Relaxed structures: In3Ga4P5As2

One point defect at a time was put into In3Ga4P5As2: P vacancy (site 4 of 5); P-on-As antisite (next to 1 Ga and 3 In); Ga-on-As antisite (next to 4 Ga). The perfect cell has 42 atoms. Its lattice was held, and the atoms relaxed.

A neutral P vacancy (site 4 of 5) in In3Ga4P5As2 (Cm), 42-atom cell, relaxed in r2SCAN:
41
Lattice="6.0474 3.4915 -0.0005 6.0472 -3.4912 -0.0002 2.017 -1.163 -23.1765" pbc="T T T"
In 2.018 -1.161 -23.073
In 6.051 -1.164 -23.055
In 10.079 -1.164 -23.073
P 4.029 0.003 -22.095
P 8.071 0.006 -22.095
P 12.095 -0.007 -22.096
Ga 4.03 0.003 -19.72
Ga 8.071 0.005 -19.72
Ga 12.096 -0.005 -19.72
As 4.057 -2.313 -18.865
As 8.043 -2.314 -18.868
As 6.05 1.138 -18.866
Ga 8.125 -2.361 -16.393
Ga 10.022 1.132 -16.39
Ga 6.049 1.234 -16.391
P 2.017 -1.162 -15.701
P 10.08 -1.162 -15.702
In 6.05 -1.164 -14.326
In 2.017 -1.164 -13.132
In 10.079 -1.162 -13.133
As 6.045 -3.213 -12.406
As 4.27 -0.138 -12.404
As 7.82 -0.138 -12.408
Ga 6.046 -3.428 -9.931
Ga 4.084 -0.031 -9.93
Ga 8.007 -0.031 -9.932
P 8.09 -2.343 -9.17
P 10.049 1.147 -9.17
P 6.047 1.197 -9.17
Ga 8.075 -2.334 -6.781
Ga 6.048 1.178 -6.78
Ga 10.066 1.157 -6.781
P 2.016 -1.163 -6.008
P 6.047 -1.164 -6.042
P 10.079 -1.164 -6.008
In 6.045 -1.162 -3.451
In 2.019 -1.163 -3.428
In 10.079 -1.167 -3.428
P 6.048 -3.487 -2.462
P 4.036 -0.003 -2.451
P 8.06 -0.003 -2.463

A neutral P vacancy (site 4 of 5) in In3Ga4P5As2 (Cm), 42-atom cell, relaxed in PBEsol (doubtful: it relaxed to a cell whose proportions differ from the given one's by over 8%):
41
Lattice="6.0277 3.48 0.0006 6.028 -3.4805 0.0003 2.0077 -1.1614 -23.096" pbc="T T T"
In 2.009 -1.158 -22.996
In 6.03 -1.163 -22.975
In 10.043 -1.164 -22.996
P 4.013 0.001 -22.021
P 8.043 0.004 -22.02
P 12.053 -0.011 -22.02
Ga 4.014 0.001 -19.648
Ga 8.043 0.003 -19.647
Ga 12.055 -0.008 -19.647
As 4.042 -2.308 -18.79
As 8.015 -2.309 -18.793
As 6.028 1.132 -18.79
Ga 8.09 -2.352 -16.319
Ga 9.993 1.13 -16.314
Ga 6.026 1.22 -16.315
P 2.007 -1.16 -15.622
P 10.044 -1.16 -15.621
In 6.028 -1.161 -14.389
In 2.007 -1.161 -13.058
In 10.044 -1.16 -13.058
As 6.024 -3.148 -12.376
As 4.303 -0.166 -12.374
As 7.746 -0.166 -12.377
Ga 6.026 -3.413 -9.9
Ga 4.075 -0.034 -9.899
Ga 7.976 -0.035 -9.9
P 8.068 -2.34 -9.142
P 10.011 1.14 -9.141
P 6.026 1.198 -9.141
Ga 8.05 -2.329 -6.756
Ga 6.027 1.176 -6.754
Ga 10.031 1.15 -6.754
P 2.01 -1.16 -5.984
P 6.027 -1.161 -6.026
P 10.046 -1.162 -5.984
In 2.013 -1.159 -3.415
In 6.025 -1.159 -3.444
In 10.047 -1.165 -3.415
P 6.029 -3.475 -2.456
P 8.032 -0.004 -2.456
P 4.025 -0.004 -2.442

A neutral P-on-As antisite (next to 1 Ga and 3 In) in In3Ga4P5As2 (Cm), 42-atom cell, relaxed in r2SCAN:
42
Lattice="6.0474 3.4915 -0.0005 6.0472 -3.4912 -0.0002 2.017 -1.163 -23.1765" pbc="T T T"
In 2.018 -1.163 -23.123
In 6.048 -1.162 -23.126
In 10.08 -1.164 -23.123
P 6.049 -3.49 -22.185
P 4.033 0 -22.18
P 8.064 0.001 -22.186
Ga 6.048 -3.49 -19.829
Ga 4.033 0.001 -19.822
Ga 8.064 0.001 -19.829
As 8.062 -2.326 -19.013
As 6.051 1.166 -19.013
As 10.08 1.162 -19.013
Ga 8.063 -2.326 -16.554
Ga 6.049 1.165 -16.554
Ga 10.08 1.163 -16.554
P 2.022 -1.16 -15.819
P 6.043 -1.16 -15.819
P 10.08 -1.169 -15.819
In 10.08 -1.216 -13.264
In 2.062 -1.137 -13.263
In 6.003 -1.137 -13.264
As 6.048 -3.491 -12.247
P 4.032 0 -12.236
As 8.064 0 -12.248
Ga 4.032 0 -9.864
Ga 6.048 -3.491 -9.81
Ga 8.064 0.001 -9.81
P 4.032 -2.321 -9.103
P 8.069 -2.33 -9.103
P 6.042 1.161 -9.103
Ga 4.032 -2.32 -6.731
Ga 8.069 -2.33 -6.731
Ga 6.042 1.161 -6.731
P 6.051 -1.166 -6
P 10.079 -1.159 -6
P 8.06 2.326 -6
In 6.048 -1.164 -3.441
In 10.079 -1.162 -3.441
In 8.062 2.327 -3.441
P 6.048 -3.491 -2.491
P 4.031 0 -2.494
P 8.063 0 -2.491

A neutral P-on-As antisite (next to 1 Ga and 3 In) in In3Ga4P5As2 (Cm), 42-atom cell, relaxed in PBEsol (doubtful: it relaxed to a cell whose proportions differ from the given one's by over 8%):
42
Lattice="6.0277 3.48 0.0006 6.028 -3.4805 0.0003 2.0077 -1.1614 -23.096" pbc="T T T"
In 2.009 -1.161 -23.046
In 6.025 -1.161 -23.049
In 10.045 -1.163 -23.045
P 6.027 -3.481 -22.112
P 4.018 -0.002 -22.106
P 8.035 -0.002 -22.111
Ga 6.027 -3.481 -19.761
Ga 4.017 -0.001 -19.754
Ga 8.035 -0.001 -19.761
As 8.034 -2.32 -18.942
As 6.029 1.161 -18.942
As 10.045 1.156 -18.942
Ga 8.035 -2.321 -16.489
Ga 6.028 1.16 -16.489
Ga 10.045 1.157 -16.488
P 2.014 -1.158 -15.767
P 6.021 -1.158 -15.766
P 10.045 -1.168 -15.766
In 10.046 -1.215 -13.22
In 2.055 -1.134 -13.221
In 5.981 -1.134 -13.221
As 6.027 -3.481 -12.205
P 4.018 -0.001 -12.194
As 8.036 -0.001 -12.205
Ga 6.027 -3.481 -9.772
Ga 4.018 -0.001 -9.828
Ga 8.036 -0.001 -9.772
P 4.018 -2.314 -9.069
P 8.043 -2.325 -9.069
P 6.021 1.156 -9.069
Ga 4.018 -2.315 -6.704
Ga 8.042 -2.324 -6.703
Ga 6.022 1.156 -6.703
P 6.03 -1.163 -5.979
P 10.046 -1.157 -5.979
P 8.033 2.317 -5.979
In 6.028 -1.161 -3.429
In 10.046 -1.159 -3.429
In 8.035 2.319 -3.429
P 6.028 -3.48 -2.483
P 4.018 0 -2.487
P 8.037 -0.001 -2.483

A neutral Ga-on-As antisite (next to 4 Ga) in In3Ga4P5As2 (Cm), 42-atom cell, spin-polarized, relaxed in r2SCAN:
42
Lattice="6.0474 3.4915 -0.0005 6.0472 -3.4912 -0.0002 2.017 -1.163 -23.1765" pbc="T T T"
In 14.084 -1.167 -23.156
In 6.038 -1.136 -23.156
In 10.083 -1.164 -23.148
P 6.038 -3.462 -22.225
P 4.003 -0.004 -22.225
P 8.065 0.001 -22.21
Ga 4.054 0.015 -19.883
Ga 8.059 0.004 -19.867
Ga 12.094 -0.025 -19.884
As 4.029 -2.321 -19.03
As 8.057 -2.327 -19.03
Ga 6.036 1.172 -18.954
Ga 6.071 1.151 -16.563
Ga 4.042 -2.331 -16.549
Ga 8.072 -2.333 -16.55
P 2.04 -1.161 -15.811
P 6.058 -1.185 -15.811
P 10.08 -1.163 -15.824
In 2.04 -1.155 -13.286
In 6.053 -1.188 -13.287
In 10.068 -1.157 -13.298
As 4.051 0.009 -12.209
As 8.056 0.005 -12.211
As 12.098 -0.02 -12.209
Ga 4.038 0.002 -9.778
Ga 8.065 0 -9.779
Ga 12.097 -0.006 -9.778
P 4.035 -2.328 -9.07
P 8.065 -2.329 -9.07
P 6.051 1.162 -9.06
Ga 4.032 -2.326 -6.709
Ga 8.062 -2.328 -6.709
Ga 6.05 1.163 -6.701
P 2.017 -1.163 -5.988
P 6.048 -1.164 -5.988
P 10.078 -1.162 -5.999
In 10.07 -1.158 -3.452
In 2.011 -1.16 -3.437
In 6.042 -1.161 -3.437
P 4.026 0.01 -2.515
P 8.059 0.003 -2.509
P 12.084 0 -2.515

A neutral Ga-on-As antisite (next to 4 Ga) in In3Ga4P5As2 (Cm), 42-atom cell, spin-polarized, relaxed in PBEsol (doubtful):
42
Lattice="6.0277 3.48 0.0006 6.028 -3.4805 0.0003 2.0077 -1.1614 -23.096" pbc="T T T"
In 10.06 -1.17 -23.064
In 6.026 -1.141 -23.063
In 8.018 2.309 -23.063
P 6.026 -3.463 -22.136
P 4 -0.01 -22.136
P 8.051 -0.011 -22.133
Ga 4.046 0.021 -19.791
Ga 8.004 0.016 -19.786
Ga 12.049 -0.037 -19.79
As 4.017 -2.318 -18.98
As 8.033 -2.323 -18.979
Ga 6.026 1.159 -18.9
Ga 4.017 -2.32 -16.508
Ga 8.035 -2.322 -16.507
Ga 6.028 1.159 -16.5
P 2.02 -1.154 -15.775
P 6.026 -1.175 -15.775
P 10.034 -1.155 -15.777
In 6.027 -1.182 -13.258
In 10.027 -1.15 -13.26
In 2.027 -1.15 -13.258
As 4.033 0.009 -12.174
As 8.021 0.008 -12.174
As 12.054 -0.019 -12.174
Ga 4.021 0.001 -9.741
Ga 8.035 0 -9.741
Ga 12.056 -0.004 -9.741
P 4.019 -2.321 -9.038
P 8.037 -2.322 -9.038
P 6.029 1.159 -9.028
Ga 4.02 -2.32 -6.676
Ga 8.037 -2.323 -6.676
Ga 6.03 1.158 -6.669
P 2.011 -1.161 -5.963
P 6.029 -1.163 -5.963
P 10.047 -1.162 -5.971
In 2.01 -1.16 -3.418
In 6.028 -1.162 -3.418
In 10.046 -1.161 -3.431
P 4.019 0.004 -2.497
P 8.04 -0.003 -2.497
P 12.052 -0.004 -2.496
